Computed properties of ThC12 (Fm-3m)

ThC12 was built from ThB12 (Fm-3m) by replacing B by C.

Method
Structure relaxed by r2SCAN in our DFT code. Relaxed separately: PBEsol (our DFT code), the machine-learned potential PET-OMat-S and AM05 (VASP).

Computing times, on virtual CPUs of a shared Intel Xeon (Granite Rapids) server
Method | k-points | One run
r2SCAN (our DFT code) | 8×8×8 | 42 s on 1 CPU
r2SCAN (VASP) | 8×8×8 | not given
PBEsol (our DFT code) | 8×8×8 | 18 s on 1 CPU
AM05 (VASP) | 8×8×8 | not given
PET-OMat-S | n/a | under 1 s on 1 CPU
One run is the wall time to compute the 13-atom cell from scratch, at fixed geometry with those k-points, plus any analysis of its bands, orbitals and charges, which differs between methods.

A machine-learned potential finds that this structure, once disturbed, distorts and gains at least 1290 meV per atom. The formation energy's elemental references include diamond-cubic C. The density of states is a broadened average over interpolated bands, and can be 20% or more from the value at the Fermi level itself.

Structure
data_ThC12
_symmetry_space_group_name_H-M 'Fm-3m'
_symmetry_Int_Tables_number 225
_cell_length_a 7.298
_cell_length_b 7.298
_cell_length_c 7.298
_cell_angle_alpha 90
_cell_angle_beta 90
_cell_angle_gamma 90
loop_
_atom_site_label
_atom_site_fract_x
_atom_site_fract_y
_atom_site_fract_z
C1 0 0.1781 0.3219
Th1 0 0 0

Stability
At 0 K, PBEsol finds it unstable, with imaginary vibration at the zone centre (down to 679i cm⁻¹). In r2SCAN it is unstable against its elements.

Properties
Method | Formation energy (eV/atom) | Volume per atom (Å³) | Density of states within 0.4 eV of E_F (states/eV per atom) | Highest phonon at Γ (cm⁻¹)
r2SCAN | 1.902 | 7.47 | 0.25 | n/a
PBEsol | 1.772 | 7.26 | 0.26 | 982
PET-OMat-S | 1.914 | 7.64 | n/a | 977
AM05 | 1.774 | 7.21 | 0.25 | n/a

It has no band gap in r2SCAN, and the states at the Fermi level are mainly C p and C s.